Relaxed structures: InGa3PSb3

Biaxial strain was applied to InGa3PSb3 in the (100) plane. Positive strain is tensile. Indices refer to the conventional cell of the ordered crystal (Amm2). The atoms and the rest of the lattice relaxed, so that the only stress is the imposed one.

InGa3PSb3 (Amm2), relaxed in r2SCAN (VASP):
{"group": "Amm2", "cell": {"a": 4.301, "b": 8.57, "c": 12.153}, "sites": [["Ga", "2a", 0, 0, 0.0002], ["Ga", "4e", 0.5, 0.234, 0.7436], ["In", "2a", 0, 0, 0.5129], ["P", "2b", 0.5, 0, 0.6336], ["Sb", "2b", 0.5, 0, 0.1255], ["Sb", "4d", 0, 0.2417, 0.8702]]}

InGa3PSb3 (Amm2), relaxed in PBEsol (VASP):
{"group": "Amm2", "cell": {"a": 4.287, "b": 8.536, "c": 12.111}, "sites": [["Ga", "2a", 0, 0, 0.9999], ["Ga", "4e", 0.5, 0.2344, 0.7435], ["In", "2a", 0, 0, 0.5135], ["P", "2b", 0.5, 0, 0.6337], ["Sb", "2b", 0.5, 0, 0.1255], ["Sb", "4d", 0, 0.2425, 0.8702]]}

InGa3PSb3 (Amm2), relaxed in rSCAN (VASP):
{"group": "Amm2", "cell": {"a": 4.303, "b": 8.57, "c": 12.149}, "sites": [["Ga", "2a", 0, 0, 0.9992], ["Ga", "4e", 0.5, 0.2348, 0.7437], ["In", "2a", 0, 0, 0.514], ["P", "2b", 0.5, 0, 0.6343], ["Sb", "2b", 0.5, 0, 0.1246], ["Sb", "4d", 0, 0.2426, 0.8702]]}

InGa3PSb3 (Amm2), -3% biaxial strain in the (100) plane, relaxed in r2SCAN (VASP):
{"group": "Amm2", "cell": {"a": 4.384, "b": 8.313, "c": 11.789}, "sites": [["Ga", "2a", 0, 0, 0.0012], ["Ga", "4e", 0.5, 0.2356, 0.7453], ["In", "2a", 0, 0, 0.5169], ["P", "2b", 0.5, 0, 0.6329], ["Sb", "2b", 0.5, 0, 0.1227], ["Sb", "4d", 0, 0.2437, 0.8679]]}

InGa3PSb3 (Amm2), -3% biaxial strain in the (100) plane, relaxed in PBEsol (VASP):
{"group": "Amm2", "cell": {"a": 4.38, "b": 8.28, "c": 11.747}, "sites": [["Ga", "2a", 0, 0, 0.0015], ["Ga", "4e", 0.5, 0.2353, 0.7454], ["In", "2a", 0, 0, 0.5175], ["P", "2b", 0.5, 0, 0.6324], ["Sb", "2b", 0.5, 0, 0.1227], ["Sb", "4d", 0, 0.2442, 0.8676]]}

InGa3PSb3 (Amm2), -1.5% biaxial strain in the (100) plane, relaxed in r2SCAN (VASP):
{"group": "Amm2", "cell": {"a": 4.339, "b": 8.442, "c": 11.972}, "sites": [["Ga", "2a", 0, 0, 0.0005], ["Ga", "4e", 0.5, 0.235, 0.7444], ["In", "2a", 0, 0, 0.5148], ["P", "2b", 0.5, 0, 0.6334], ["Sb", "2b", 0.5, 0, 0.1242], ["Sb", "4d", 0, 0.2427, 0.8692]]}

InGa3PSb3 (Amm2), -1.5% biaxial strain in the (100) plane, relaxed in PBEsol (VASP):
{"group": "Amm2", "cell": {"a": 4.331, "b": 8.408, "c": 11.929}, "sites": [["Ga", "2a", 0, 0, 0.0011], ["Ga", "4e", 0.5, 0.2346, 0.7444], ["In", "2a", 0, 0, 0.515], ["P", "2b", 0.5, 0, 0.6328], ["Sb", "2b", 0.5, 0, 0.1244], ["Sb", "4d", 0, 0.243, 0.8689]]}

InGa3PSb3 (Amm2), +1.5% biaxial strain in the (100) plane, relaxed in r2SCAN (VASP):
{"group": "Amm2", "cell": {"a": 4.268, "b": 8.699, "c": 12.336}, "sites": [["Ga", "2a", 0, 0, 0.9996], ["Ga", "4e", 0.5, 0.2335, 0.7431], ["In", "2a", 0, 0, 0.5117], ["P", "2b", 0.5, 0, 0.6341], ["Sb", "2b", 0.5, 0, 0.1263], ["Sb", "4d", 0, 0.2411, 0.871]]}

InGa3PSb3 (Amm2), +1.5% biaxial strain in the (100) plane, relaxed in PBEsol (VASP):
{"group": "Amm2", "cell": {"a": 4.249, "b": 8.665, "c": 12.292}, "sites": [["Ga", "2a", 0, 0, 0.999], ["Ga", "4e", 0.5, 0.2341, 0.7428], ["In", "2a", 0, 0, 0.5123], ["P", "2b", 0.5, 0, 0.6344], ["Sb", "2b", 0.5, 0, 0.1262], ["Sb", "4d", 0, 0.242, 0.8712]]}

InGa3PSb3 (Amm2), +3% biaxial strain in the (100) plane, relaxed in r2SCAN (VASP):
{"group": "Amm2", "cell": {"a": 4.24, "b": 8.827, "c": 12.519}, "sites": [["Ga", "2a", 0, 0, 0.9982], ["Ga", "4e", 0.5, 0.2335, 0.7426], ["In", "2a", 0, 0, 0.5115], ["P", "2b", 0.5, 0, 0.6351], ["Sb", "2b", 0.5, 0, 0.1264], ["Sb", "4d", 0, 0.2413, 0.8718]]}

InGa3PSb3 (Amm2), +3% biaxial strain in the (100) plane, relaxed in PBEsol (VASP):
{"group": "Amm2", "cell": {"a": 4.213, "b": 8.793, "c": 12.474}, "sites": [["Ga", "2a", 0, 0, 0.9981], ["Ga", "4e", 0.5, 0.2335, 0.7422], ["In", "2a", 0, 0, 0.5112], ["P", "2b", 0.5, 0, 0.635], ["Sb", "2b", 0.5, 0, 0.127], ["Sb", "4d", 0, 0.2416, 0.8721]]}

InGa3PSb3 (Amm2), +3% biaxial strain in the (100) plane, relaxed in rSCAN (VASP):
{"group": "Amm2", "cell": {"a": 4.241, "b": 8.829, "c": 12.514}, "sites": [["Ga", "2a", 0, 0, 0.9973], ["Ga", "4e", 0.5, 0.2344, 0.7425], ["In", "2a", 0, 0, 0.5125], ["P", "2b", 0.5, 0, 0.6357], ["Sb", "2b", 0.5, 0, 0.1257], ["Sb", "4d", 0, 0.2421, 0.8718]]}

InGa3PSb3 (Amm2), +3% biaxial strain in the (100) plane, other dimensions held, relaxed in r2SCAN (VASP):
{"group": "Amm2", "cell": {"a": 4.301, "b": 8.827, "c": 12.519}, "sites": [["Ga", "2a", 0, 0, 0.9985], ["Ga", "4e", 0.5, 0.2336, 0.7431], ["In", "2a", 0, 0, 0.5121], ["P", "2b", 0.5, 0, 0.6348], ["Sb", "2b", 0.5, 0, 0.1257], ["Sb", "4d", 0, 0.2413, 0.8714]]}

InGa3PSb3 (Amm2), +3% biaxial strain in the (100) plane, other dimensions held, relaxed in PBEsol (VASP):
{"group": "Amm2", "cell": {"a": 4.287, "b": 8.793, "c": 12.474}, "sites": [["Ga", "2a", 0, 0, 0.9988], ["Ga", "4e", 0.5, 0.2335, 0.7429], ["In", "2a", 0, 0, 0.5119], ["P", "2b", 0.5, 0, 0.6344], ["Sb", "2b", 0.5, 0, 0.1262], ["Sb", "4d", 0, 0.2414, 0.8714]]}
